Relaxed structures: CaMg2Bi2

Biaxial strain was applied to CaMg2Bi2 in the (0001) plane. Positive strain is tensile. The atoms and the rest of the lattice relaxed, so that the only stress is the imposed one.

CaMg2Bi2 (P-3m1), relaxed in PBE+D3(BJ) (SIESTA):
{"group": "P-3m1", "cell": {"a": 4.736, "c": 7.588}, "sites": [["Bi", "2d", "1/3", "2/3", 0.2351], ["Ca", "1a", 0, 0, 0], ["Mg", "2d", "1/3", "2/3", 0.6277]]}

CaMg2Bi2 (P-3m1), -0.5% biaxial strain in the (0001) plane, relaxed in PBEsol (VASP):
{"group": "P-3m1", "cell": {"a": 4.71, "c": 7.623}, "sites": [["Bi", "2d", "1/3", "2/3", 0.2377], ["Ca", "1a", 0, 0, 0], ["Mg", "2d", "1/3", "2/3", 0.628]]}

CaMg2Bi2 (P-3m1), -0.5% biaxial strain in the (0001) plane, relaxed in r2SCAN (VASP):
{"group": "P-3m1", "cell": {"a": 4.723, "c": 7.728}, "sites": [["Bi", "2d", "1/3", "2/3", 0.243], ["Ca", "1a", 0, 0, 0], ["Mg", "2d", "1/3", "2/3", 0.6275]]}

CaMg2Bi2 (P-3m1), -0.5% biaxial strain in the (0001) plane, relaxed in PBE+D3(BJ) (SIESTA):
{"group": "P-3m1", "cell": {"a": 4.713, "c": 7.614}, "sites": [["Bi", "2d", "1/3", "2/3", 0.2353], ["Ca", "1a", 0, 0, 0], ["Mg", "2d", "1/3", "2/3", 0.6266]]}

CaMg2Bi2 (P-3m1), +0.5% biaxial strain in the (0001) plane, relaxed in PBEsol (VASP):
{"group": "P-3m1", "cell": {"a": 4.757, "c": 7.572}, "sites": [["Bi", "2d", "1/3", "2/3", 0.2373], ["Ca", "1a", 0, 0, 0], ["Mg", "2d", "1/3", "2/3", 0.6297]]}

CaMg2Bi2 (P-3m1), +0.5% biaxial strain in the (0001) plane, relaxed in r2SCAN (VASP):
{"group": "P-3m1", "cell": {"a": 4.771, "c": 7.684}, "sites": [["Bi", "2d", "1/3", "2/3", 0.2427], ["Ca", "1a", 0, 0, 0], ["Mg", "2d", "1/3", "2/3", 0.6288]]}

CaMg2Bi2 (P-3m1), +0.5% biaxial strain in the (0001) plane, relaxed in PBE+D3(BJ) (SIESTA):
{"group": "P-3m1", "cell": {"a": 4.76, "c": 7.561}, "sites": [["Bi", "2d", "1/3", "2/3", 0.2348], ["Ca", "1a", 0, 0, 0], ["Mg", "2d", "1/3", "2/3", 0.6286]]}

CaMg2Bi2 (P-3m1), +1% biaxial strain in the (0001) plane, relaxed in PBEsol (VASP):
{"group": "P-3m1", "cell": {"a": 4.781, "c": 7.546}, "sites": [["Bi", "2d", "1/3", "2/3", 0.237], ["Ca", "1a", 0, 0, 0], ["Mg", "2d", "1/3", "2/3", 0.6305]]}

CaMg2Bi2 (P-3m1), +1% biaxial strain in the (0001) plane, relaxed in WC (Quantum ESPRESSO):
{"group": "P-3m1", "cell": {"a": 4.783, "c": 7.542}, "sites": [["Bi", "2d", "1/3", "2/3", 0.2365], ["Ca", "1a", 0, 0, 0], ["Mg", "2d", "1/3", "2/3", 0.6307]]}

CaMg2Bi2 (P-3m1), +1% biaxial strain in the (0001) plane, relaxed in r2SCAN (GPAW):
{"group": "P-3m1", "cell": {"a": 4.801, "c": 7.667}, "sites": [["Bi", "2d", "1/3", "2/3", 0.2422], ["Ca", "1a", 0, 0, 0], ["Mg", "2d", "1/3", "2/3", 0.6298]]}

CaMg2Bi2 (P-3m1), +1% biaxial strain in the (0001) plane, relaxed in PBE+D3(BJ) (SIESTA):
{"group": "P-3m1", "cell": {"a": 4.784, "c": 7.536}, "sites": [["Bi", "2d", "1/3", "2/3", 0.2345], ["Ca", "1a", 0, 0, 0], ["Mg", "2d", "1/3", "2/3", 0.6293]]}

CaMg2Bi2 (P-3m1), +1% biaxial strain in the (0001) plane, other dimensions held, relaxed in PBEsol (VASP):
{"group": "P-3m1", "cell": {"a": 4.781, "c": 7.597}, "sites": [["Bi", "2d", "1/3", "2/3", 0.2377], ["Ca", "1a", 0, 0, 0], ["Mg", "2d", "1/3", "2/3", 0.6298]]}

CaMg2Bi2 (P-3m1), +1% biaxial strain in the (0001) plane, other dimensions held, relaxed in r2SCAN (VASP):
{"group": "P-3m1", "cell": {"a": 4.794, "c": 7.706}, "sites": [["Bi", "2d", "1/3", "2/3", 0.2432], ["Ca", "1a", 0, 0, 0], ["Mg", "2d", "1/3", "2/3", 0.629]]}

CaMg2Bi2 (P-3m1), +1% biaxial strain in the (0001) plane, other dimensions held, relaxed in PBE+D3(BJ) (SIESTA):
{"group": "P-3m1", "cell": {"a": 4.784, "c": 7.587}, "sites": [["Bi", "2d", "1/3", "2/3", 0.2352], ["Ca", "1a", 0, 0, 0], ["Mg", "2d", "1/3", "2/3", 0.6285]]}
